Crystal record: CeHgCuSi2 (I-4m2)

CeHgCuSi2 was built from CeAgCuSi2 (I-4m2; itself made from CeCu2Si2 by substitution) by replacing Ag by Hg.

We optimised the atoms and lattice with plane-wave PBE in GPAW, keeping the symmetry. We then ran r2SCAN+D3(BJ) (VASP) on the result. For comparison we relaxed it with the machine-learned potential SevenNet-l3i5.

Computing times, on virtual CPUs of a shared server
Method | k-points | One run
PBE (GPAW) | 9×9×9 | 5.2 min on 8 CPUs
r2SCAN+D3(BJ) (VASP) | 9×9×9 | not given
SevenNet-l3i5 | n/a | under 1 s on 1 CPU
One run is the wall time to compute the 5-atom cell from scratch, at fixed geometry with those k-points, plus any analysis of its bands, orbitals and charges, which differs between methods.

The density of states is a broadened average over interpolated bands, and can be 20% or more from the value at the Fermi level itself. The spins were started parallel, and another order may lie lower.

Formation energy (eV/atom): PBE gives −0.293, SevenNet-l3i5 gives −0.298
Spin moment per atom (μB): PBE gives 0.17, r2SCAN+D3(BJ) gives 0.24
Volume per atom (Å³): PBE gives 18.96, SevenNet-l3i5 gives 18.89
Density of states at E_F (states/eV per atom): PBE gives 1.58, r2SCAN+D3(BJ) gives 1.33

It has no band gap in PBE, and the states at the Fermi level are mainly Ce f. Local-orbital PBE in the program CP2K disagrees on the density of states at E_F, giving 0.45 states/eV per atom.

At 0 K, SevenNet-l3i5 finds almost no stiffness against one strain.

The crystal is tetragonal (I-4m2). Its primitive cell in extended XYZ format, in Å:
5
Lattice="0 -4.1888 0 -4.1888 0 0 2.0944 -2.0944 -5.4034" pbc="T T T"
Si 0 -4.189 -4.236
Si -2.094 -2.094 -1.167
Cu 0 -2.094 -2.702
Hg -2.094 -4.189 -2.702
Ce 0 0 0